Mn2FeNiP2 (Pmc21)

The starting structure is that of Mn2FeCoP2 (Pmc21), with Co replaced by Ni.

Method
VASP relaxed the atoms and the lattice in PBE, with PBE PAW potentials (P, Mn_pv, Fe_pv, Ni_pv), a 520 eV cutoff, Gaussian smearing of 0.1 eV and 8×4×5 k-points along the computed cell's own vectors. The spins are collinear and spin–orbit coupling is left out, so no moment has an orbital part. An atom's moment is the part within a sphere round it, so the atoms' moments needn't add up to the cell's. In a test, such moments on V to Ni lay typically 0.2 to 0.4 μB from measured ordered moments. In a test, a search of spin orders like the one below ended with antiparallel spins for three in four known antiferromagnets, and with parallel ones for seven in eight ferromagnets.

Computing times, on virtual CPUs of a shared server
Method | k-points | Work | Runs | Total CPU time
PBE (VASP) | 8×4×5 | 1 cell of 12 atoms, relaxed | 7 | 9.4 h
A total includes any relaxation, mostly from another method's geometry, and further runs for band edges, spin states, other properties or references, whose cells and meshes can differ.

The PBE formation energy is against the pure elements, each relaxed by the same method, and has no fitted corrections. In a test on known compounds, such values lay typically 0.05 eV per atom from measured enthalpies, and over 0.18 in one case of ten. It doesn't show whether the crystal is stable against other compounds.

Structure
The crystal is orthorhombic, Pmc21 (No. 26), with a = 3.456 Å, b = 6.728 Å, c = 5.888 Å. These and the sites are of the conventional cell, and the computed one has 12 atoms.

Element | Site | Position | Spin moment in PBE (μB)
P | 2b | 1/2, 0.1297, 0.7627 | −0.06
P | 2a | 0, 0.3840, 0.2336 | −0.06
Mn | 2b | 1/2, 0.5836, 0.0267 | 2.71
Mn | 2a | 0, 0.0832, 0.4688 | 2.76
Fe | 2a | 0, 0.6882, 0.3620 | 0.50
Ni | 2b | 1/2, 0.1820, 0.1462 | 0.16

Results
Property | Method and value
Net spin moment of the 12-atom cell | PBE gives 11.96 μB
Formation energy | PBE gives −0.586 eV/atom
Volume | PBE gives 11.41 Å³ per atom

In PBE the state given has parallel spins, and no gap or one of under 0.1 eV. Its spins started with sizes of 4 μB on Mn, 3 μB on Fe and 1.5 μB on Ni. The crystal was first relaxed from a start with parallel spins, and two other patterns of signs were then tried at that geometry. The first state is the one given. The nearest other had antiparallel spins that cancel, and lay 54 meV per atom of Fe or Mn above it. An order that wasn't tried may lie lower. The relaxation kept the symmetry of the atoms and their starting spins. Any distortions of under 0.02 Å were then averaged out.